Relaxed structures: TaSiCSn

Hydrostatic pressure was applied to TaSiCSn. The atoms and the lattice relaxed at each pressure.

TaSiCSn (Pmm2), at 2.5 GPa, relaxed in r2SCAN (VASP):
{"group": "Pmm2", "cell": {"a": 2.96, "b": 3.076, "c": 7.279}, "sites": [["C", "1d", 0.5, 0.5, 0.4722], ["Si", "1b", 0, 0.5, 0.3248], ["Sn", "1c", 0.5, 0, 0.6806], ["Ta", "1a", 0, 0, 0.0224]]}

TaSiCSn (Pmm2), at 2.5 GPa, relaxed in PBE (Quantum ESPRESSO):
{"group": "Pmm2", "cell": {"a": 2.97, "b": 3.074, "c": 7.327}, "sites": [["C", "1d", 0.5, 0.5, 0.4716], ["Si", "1b", 0, 0.5, 0.324], ["Sn", "1c", 0.5, 0, 0.6816], ["Ta", "1a", 0, 0, 0.0228]]}

TaSiCSn (Pmm2), at 2.5 GPa, relaxed in PBEsol (VASP):
{"group": "Pmm2", "cell": {"a": 2.944, "b": 3.02, "c": 7.294}, "sites": [["C", "1d", 0.5, 0.5, 0.4722], ["Si", "1b", 0, 0.5, 0.3228], ["Sn", "1c", 0.5, 0, 0.6833], ["Ta", "1a", 0, 0, 0.0217]]}

TaSiCSn (Pmm2), at 5 GPa, relaxed in r2SCAN (VASP):
{"group": "Pmm2", "cell": {"a": 2.944, "b": 3.043, "c": 7.265}, "sites": [["C", "1d", 0.5, 0.5, 0.472], ["Si", "1b", 0, 0.5, 0.3242], ["Sn", "1c", 0.5, 0, 0.6817], ["Ta", "1a", 0, 0, 0.0221]]}

TaSiCSn (Pmm2), at 5 GPa, relaxed in PBEsol (VASP):
{"group": "Pmm2", "cell": {"a": 2.928, "b": 2.991, "c": 7.277}, "sites": [["C", "1d", 0.5, 0.5, 0.4721], ["Si", "1b", 0, 0.5, 0.3222], ["Sn", "1c", 0.5, 0, 0.6842], ["Ta", "1a", 0, 0, 0.0215]]}

TaSiCSn (Pmm2), at 7.5 GPa, relaxed in r2SCAN (VASP):
{"group": "Pmm2", "cell": {"a": 2.929, "b": 3.013, "c": 7.251}, "sites": [["C", "1d", 0.5, 0.5, 0.4718], ["Si", "1b", 0, 0.5, 0.3236], ["Sn", "1c", 0.5, 0, 0.6827], ["Ta", "1a", 0, 0, 0.0219]]}

TaSiCSn (Pmm2), at 7.5 GPa, relaxed in PBE (Quantum ESPRESSO):
{"group": "Pmm2", "cell": {"a": 2.938, "b": 3.01, "c": 7.293}, "sites": [["C", "1d", 0.5, 0.5, 0.4714], ["Si", "1b", 0, 0.5, 0.3228], ["Sn", "1c", 0.5, 0, 0.6837], ["Ta", "1a", 0, 0, 0.0222]]}

TaSiCSn (Pmm2), at 7.5 GPa, relaxed in PBEsol (VASP):
{"group": "Pmm2", "cell": {"a": 2.913, "b": 2.964, "c": 7.261}, "sites": [["C", "1d", 0.5, 0.5, 0.4721], ["Si", "1b", 0, 0.5, 0.3217], ["Sn", "1c", 0.5, 0, 0.685], ["Ta", "1a", 0, 0, 0.0212]]}

TaSiCSn (Pmm2), at 10 GPa, relaxed in r2SCAN (VASP):
{"group": "Pmm2", "cell": {"a": 2.915, "b": 2.988, "c": 7.235}, "sites": [["C", "1d", 0.5, 0.5, 0.4718], ["Si", "1b", 0, 0.5, 0.3231], ["Sn", "1c", 0.5, 0, 0.6835], ["Ta", "1a", 0, 0, 0.0217]]}

TaSiCSn (Pmm2), at 10 GPa, relaxed in PBE (Quantum ESPRESSO):
{"group": "Pmm2", "cell": {"a": 2.923, "b": 2.984, "c": 7.276}, "sites": [["C", "1d", 0.5, 0.5, 0.4713], ["Si", "1b", 0, 0.5, 0.3223], ["Sn", "1c", 0.5, 0, 0.6844], ["Ta", "1a", 0, 0, 0.022]]}

TaSiCSn (Pmm2), at 10 GPa, relaxed in PBEsol (VASP):
{"group": "Pmm2", "cell": {"a": 2.899, "b": 2.939, "c": 7.246}, "sites": [["C", "1d", 0.5, 0.5, 0.472], ["Si", "1b", 0, 0.5, 0.3213], ["Sn", "1c", 0.5, 0, 0.6857], ["Ta", "1a", 0, 0, 0.021]]}
